Relaxed structures: Ti2GaC

In Ti2GaC, one Ti atom in 16 was replaced by Ag or In. All runs used one cell of 32 atoms, in which the atoms and the lattice relaxed.

Ag substituting for Ti in Ti2GaC (P63/mmc), 1 in 16, relaxed in r2SCAN:
{"group": "P3m1", "cell": {"a": 6.147, "c": 13.408}, "sites": [["Ag", "1a", 0, 0, 0.6113], ["C", "1b", "1/3", "2/3", 0.0004], ["C", "1b", "1/3", "2/3", 0.4998], ["C", "3d", 0.3331, 0.1666, 0.0007], ["C", "3d", 0.3482, 0.1741, 0.4932], ["Ga", "1a", 0, 0, 0.2498], ["Ga", "1c", "2/3", "1/3", 0.7506], ["Ga", "3d", 0.0113, 0.5057, 0.2491], ["Ga", "3d", 0.1787, 0.3573, 0.7521], ["Ti", "1a", 0, 0, 0.915], ["Ti", "1c", "2/3", "1/3", 0.0866], ["Ti", "1c", "2/3", "1/3", 0.4068], ["Ti", "3d", 0.164, 0.3279, 0.4154], ["Ti", "3d", 0.1669, 0.3338, 0.0852], ["Ti", "3d", 0.5005, 0.001, 0.9149], ["Ti", "3d", 0.5019, 0.0037, 0.5826]]}

Ag substituting for Ti in Ti2GaC (P63/mmc), 1 in 16, relaxed in PBEsol:
{"group": "P3m1", "cell": {"a": 6.096, "c": 13.332}, "sites": [["Ag", "1a", 0, 0, 0.6064], ["C", "1b", "1/3", "2/3", 0.0001], ["C", "1b", "1/3", "2/3", 0.4997], ["C", "3d", 0.3334, 0.1667, 0.0008], ["C", "3d", 0.347, 0.1735, 0.4941], ["Ga", "1a", 0, 0, 0.25], ["Ga", "1c", "2/3", "1/3", 0.7499], ["Ga", "3d", 0.0087, 0.5043, 0.2494], ["Ga", "3d", 0.1761, 0.3522, 0.7524], ["Ti", "1a", 0, 0, 0.9156], ["Ti", "1c", "2/3", "1/3", 0.0864], ["Ti", "1c", "2/3", "1/3", 0.4076], ["Ti", "3d", 0.1644, 0.3288, 0.4152], ["Ti", "3d", 0.1669, 0.3339, 0.0852], ["Ti", "3d", 0.5007, 0.0013, 0.9148], ["Ti", "3d", 0.5015, 0.003, 0.5829]]}

In substituting for Ti in Ti2GaC (P63/mmc), 1 in 16, relaxed in r2SCAN:
{"group": "P3m1", "cell": {"a": 6.164, "c": 13.416}, "sites": [["C", "1b", "1/3", "2/3", 0.001], ["C", "1b", "1/3", "2/3", 0.4984], ["C", "3d", 0.333, 0.1665, 0.0009], ["C", "3d", 0.3462, 0.1731, 0.4928], ["Ga", "1a", 0, 0, 0.2497], ["Ga", "1c", "2/3", "1/3", 0.7494], ["Ga", "3d", 0.0072, 0.5036, 0.2487], ["Ga", "3d", 0.1831, 0.3661, 0.755], ["In", "1a", 0, 0, 0.6068], ["Ti", "1a", 0, 0, 0.9158], ["Ti", "1c", "2/3", "1/3", 0.0868], ["Ti", "1c", "2/3", "1/3", 0.4075], ["Ti", "3d", 0.1653, 0.3306, 0.4142], ["Ti", "3d", 0.1669, 0.3337, 0.0854], ["Ti", "3d", 0.5009, 0.0017, 0.9158], ["Ti", "3d", 0.5012, 0.0024, 0.582]]}

In substituting for Ti in Ti2GaC (P63/mmc), 1 in 16, relaxed in PBEsol:
{"group": "P3m1", "cell": {"a": 6.116, "c": 13.353}, "sites": [["C", "1b", "1/3", "2/3", 0.0008], ["C", "1b", "1/3", "2/3", 0.4985], ["C", "3d", 0.3332, 0.1666, 0.0011], ["C", "3d", 0.3464, 0.1732, 0.4927], ["Ga", "1a", 0, 0, 0.2497], ["Ga", "1c", "2/3", "1/3", 0.7492], ["Ga", "3d", 0.0064, 0.5032, 0.2488], ["Ga", "3d", 0.1815, 0.3631, 0.7553], ["In", "1a", 0, 0, 0.6054], ["Ti", "1a", 0, 0, 0.9163], ["Ti", "1c", "2/3", "1/3", 0.0866], ["Ti", "1c", "2/3", "1/3", 0.4077], ["Ti", "3d", 0.1655, 0.3309, 0.4141], ["Ti", "3d", 0.1669, 0.3338, 0.0854], ["Ti", "3d", 0.501, 0.002, 0.9159], ["Ti", "3d", 0.5011, 0.0022, 0.5821]]}
